Relaxed structures: Zr2AgSe4

In Zr2AgSe4, one Ag atom in 4 was replaced by Li, Sb or Au. All runs used one cell of 28 atoms, in which the atoms and the lattice relaxed.

Zr2AgSe4 (I41/amd), relaxed in r2SCAN:
{"group": "I4_1/amd", "origin": 2, "cell": {"a": 7.92, "c": 11.242}, "sites": [["Ag", "4b", 0, 0.25, 0.375], ["Se", "16h", 0, 0.0151, 0.7584], ["Zr", "8c", 0, 0, 0]]}

Zr2AgSe4 (I41/amd), relaxed in PBEsol:
{"group": "I4_1/amd", "origin": 2, "cell": {"a": 7.819, "c": 11.114}, "sites": [["Ag", "4b", 0, 0.25, 0.375], ["Se", "16h", 0, 0.013, 0.7578], ["Zr", "8c", 0, 0, 0]]}

Zr2AgSe4 (I41/amd), relaxed in HSE06:
{"group": "I4_1/amd", "origin": 2, "cell": {"a": 7.905, "c": 11.257}, "sites": [["Ag", "4b", 0, 0.25, 0.375], ["Se", "16h", 0, 0.0154, 0.7596], ["Zr", "8c", 0, 0, 0]]}

Zr2AgSe4 (I41/amd), relaxed in HISS:
{"group": "I4_1/amd", "origin": 2, "cell": {"a": 7.894, "c": 11.252}, "sites": [["Ag", "4b", 0, 0.25, 0.375], ["Se", "16h", 0, 0.0157, 0.76], ["Zr", "8c", 0, 0, 0]]}

Li substituting for Ag in Zr2AgSe4 (I41/amd), 1 in 4, relaxed in r2SCAN:
{"group": "P-4m2", "cell": {"a": 7.899, "c": 11.204}, "sites": [["Ag", "1b", 0.5, 0.5, 0], ["Ag", "2g", 0, 0.5, 0.751], ["Li", "1d", 0, 0, 0.5], ["Se", "4j", 0, 0.2357, 0.8848], ["Se", "4j", 0, 0.2601, 0.3708], ["Se", "4k", 0.2349, 0.5, 0.1347], ["Se", "4k", 0.2659, 0.5, 0.618], ["Zr", "4j", 0, 0.2495, 0.1278], ["Zr", "4k", 0.2483, 0.5, 0.3767]]}

Li substituting for Ag in Zr2AgSe4 (I41/amd), 1 in 4, relaxed in PBEsol:
{"group": "P-4m2", "cell": {"a": 7.802, "c": 11.07}, "sites": [["Ag", "1b", 0.5, 0.5, 0], ["Ag", "2g", 0, 0.5, 0.7516], ["Li", "1d", 0, 0, 0.5], ["Se", "4j", 0, 0.2373, 0.8845], ["Se", "4j", 0, 0.2585, 0.3718], ["Se", "4k", 0.2369, 0.5, 0.1339], ["Se", "4k", 0.2641, 0.5, 0.6192], ["Zr", "4j", 0, 0.2498, 0.1284], ["Zr", "4k", 0.2484, 0.5, 0.377]]}

Li substituting for Ag in Zr2AgSe4 (I41/amd), 1 in 4, relaxed in HSE06:
{"group": "P-4m2", "cell": {"a": 7.883, "c": 11.208}, "sites": [["Ag", "1b", 0.5, 0.5, 0], ["Ag", "2g", 0, 0.5, 0.7515], ["Li", "1d", 0, 0, 0.5], ["Se", "4j", 0, 0.2354, 0.8863], ["Se", "4j", 0, 0.2599, 0.3706], ["Se", "4k", 0.2344, 0.5, 0.136], ["Se", "4k", 0.2667, 0.5, 0.6177], ["Zr", "4j", 0, 0.2494, 0.1286], ["Zr", "4k", 0.2481, 0.5, 0.3774]]}

Sb substituting for Ag in Zr2AgSe4 (I41/amd), 1 in 4, relaxed in r2SCAN:
{"group": "P-4m2", "cell": {"a": 7.997, "c": 11.246}, "sites": [["Ag", "1b", 0.5, 0.5, 0], ["Ag", "2g", 0, 0.5, 0.7501], ["Sb", "1d", 0, 0, 0.5], ["Se", "4j", 0, 0.23, 0.8791], ["Se", "4j", 0, 0.2799, 0.3612], ["Se", "4k", 0.2345, 0.5, 0.1286], ["Se", "4k", 0.2625, 0.5, 0.6139], ["Zr", "4j", 0, 0.2536, 0.1188], ["Zr", "4k", 0.2596, 0.5, 0.3685]]}

Sb substituting for Ag in Zr2AgSe4 (I41/amd), 1 in 4, relaxed in PBEsol:
{"group": "P-4m2", "cell": {"a": 7.927, "c": 11.028}, "sites": [["Ag", "1b", 0.5, 0.5, 0], ["Ag", "2g", 0, 0.5, 0.7545], ["Sb", "1d", 0, 0, 0.5], ["Se", "4j", 0, 0.2287, 0.8768], ["Se", "4j", 0, 0.2841, 0.3647], ["Se", "4k", 0.2352, 0.5, 0.1277], ["Se", "4k", 0.2571, 0.5, 0.6159], ["Zr", "4j", 0, 0.2547, 0.1193], ["Zr", "4k", 0.2688, 0.5, 0.371]]}

Sb substituting for Ag in Zr2AgSe4 (I41/amd), 1 in 4, relaxed in HSE06:
{"group": "P-4m2", "cell": {"a": 7.978, "c": 11.248}, "sites": [["Ag", "1b", 0.5, 0.5, 0], ["Ag", "2g", 0, 0.5, 0.7483], ["Sb", "1d", 0, 0, 0.5], ["Se", "4j", 0, 0.2292, 0.8791], ["Se", "4j", 0, 0.2791, 0.3604], ["Se", "4k", 0.234, 0.5, 0.129], ["Se", "4k", 0.2642, 0.5, 0.6127], ["Zr", "4j", 0, 0.2532, 0.1182], ["Zr", "4k", 0.257, 0.5, 0.3677]]}

Au substituting for Ag in Zr2AgSe4 (I41/amd), 1 in 4, relaxed in r2SCAN:
{"group": "P-4m2", "cell": {"a": 7.911, "c": 11.237}, "sites": [["Ag", "1b", 0.5, 0.5, 0], ["Ag", "2g", 0, 0.5, 0.7497], ["Au", "1d", 0, 0, 0.5], ["Se", "4j", 0, 0.2356, 0.8841], ["Se", "4j", 0, 0.2635, 0.3675], ["Se", "4k", 0.235, 0.5, 0.134], ["Se", "4k", 0.2655, 0.5, 0.617], ["Zr", "4j", 0, 0.2495, 0.1261], ["Zr", "4k", 0.2487, 0.5, 0.3757]]}

Au substituting for Ag in Zr2AgSe4 (I41/amd), 1 in 4, relaxed in PBEsol:
{"group": "P-4m2", "cell": {"a": 7.817, "c": 11.099}, "sites": [["Ag", "1b", 0.5, 0.5, 0], ["Ag", "2g", 0, 0.5, 0.7498], ["Au", "1d", 0, 0, 0.5], ["Se", "4j", 0, 0.2371, 0.883], ["Se", "4j", 0, 0.2623, 0.368], ["Se", "4k", 0.2368, 0.5, 0.1329], ["Se", "4k", 0.2637, 0.5, 0.6177], ["Zr", "4j", 0, 0.2498, 0.1257], ["Zr", "4k", 0.2491, 0.5, 0.3754]]}

Au substituting for Ag in Zr2AgSe4 (I41/amd), 1 in 4, relaxed in HSE06:
{"group": "P-4m2", "cell": {"a": 7.896, "c": 11.243}, "sites": [["Ag", "1b", 0.5, 0.5, 0], ["Ag", "2g", 0, 0.5, 0.7502], ["Au", "1d", 0, 0, 0.5], ["Se", "4j", 0, 0.2352, 0.8855], ["Se", "4j", 0, 0.2638, 0.3671], ["Se", "4k", 0.2346, 0.5, 0.1352], ["Se", "4k", 0.2662, 0.5, 0.6165], ["Zr", "4j", 0, 0.2495, 0.1267], ["Zr", "4k", 0.2488, 0.5, 0.3762]]}

Au substituting for Ag in Zr2AgSe4 (I41/amd), 1 in 4, relaxed in HISS:
{"group": "P-4m2", "cell": {"a": 7.885, "c": 11.235}, "sites": [["Ag", "1b", 0.5, 0.5, 0], ["Ag", "2g", 0, 0.5, 0.7498], ["Au", "1d", 0, 0, 0.5], ["Se", "4j", 0, 0.235, 0.8858], ["Se", "4j", 0, 0.2639, 0.3668], ["Se", "4k", 0.2342, 0.5, 0.1356], ["Se", "4k", 0.2666, 0.5, 0.6161], ["Zr", "4j", 0, 0.2493, 0.1265], ["Zr", "4k", 0.2486, 0.5, 0.376]]}
